Hf4Au2AlIn (P4/nmm)

Hf4Au2AlIn was modelled from Ta2AuAl (Immm) by replacing Ta by Hf, then making a 2 + 2 superlattice of Al and In (001) planes.

r2SCAN: meta-GGA DFT (VASP), gave the structure
PBEsol: plane-wave DFT (VASP), relaxed for itself
PET-OMat-S: machine-learned potential, relaxed for itself
SOGGA: plane-wave DFT (VASP), relaxed for itself

Computing times, on virtual CPUs of a shared AMD EPYC server
Method | k-points | One run
r2SCAN (VASP) | 7×7×2 | not given
r2SCAN (GPAW) | 7×7×2 | 18 min on 8 CPUs
PBEsol (VASP) | 7×7×2 | not given
SOGGA (VASP) | 7×7×2 | not given
PET-OMat-S | n/a | under 1 s on 1 CPU
One run is the wall time to compute the 16-atom cell from scratch, at fixed geometry with those k-points, plus any analysis of its bands, orbitals and charges, which differs between methods.

SOGGA is a GGA for solids, which keeps the gradient expansion to second order. The density of states is a broadened average over interpolated bands, and can be 20% or more from the value at the Fermi level itself. The k-mesh alone can make changes of about 3% in the density of states, so its trend here is hardly resolved.

The crystal is tetragonal (P4/nmm). Its primitive cell in extended XYZ format, in Å:
16
Lattice="0 -4.2842 0 -4.2842 0 0 0 0 -16.8128" pbc="T T T"
In -2.142 0 -0.062
In 0 -2.142 -12.547
Al -2.142 0 -8.351
Al 0 -2.142 -4.258
Hf 0 0 -14.711
Hf 0 0 -6.305
Hf -2.142 -2.142 -2.234
Hf -2.142 -2.142 -10.376
Hf -2.142 -2.142 -14.711
Hf -2.142 -2.142 -6.305
Hf 0 0 -2.234
Hf 0 0 -10.376
Au 0 -2.142 -0.036
Au 0 -2.142 -8.355
Au -2.142 0 -4.254
Au -2.142 0 -12.573

Property | r2SCAN | PBEsol | PET-OMat-S | SOGGA
Formation energy (eV/atom) | −0.395 | −0.404 | −0.339 | −0.406
Volume per atom (Å³) | 19.29 | 18.86 | 19.62 | 18.72
Bulk modulus (GPa) | n/a | n/a | 115 | n/a
Density of states within 0.4 eV of E_F (states/eV per atom) | 0.76 | 0.80 | n/a | 0.80

It has no band gap in r2SCAN, and the states at the Fermi level are mainly Hf d.

At 0 K, PET-OMat-S finds no imaginary vibration in a supercell of 64 atoms.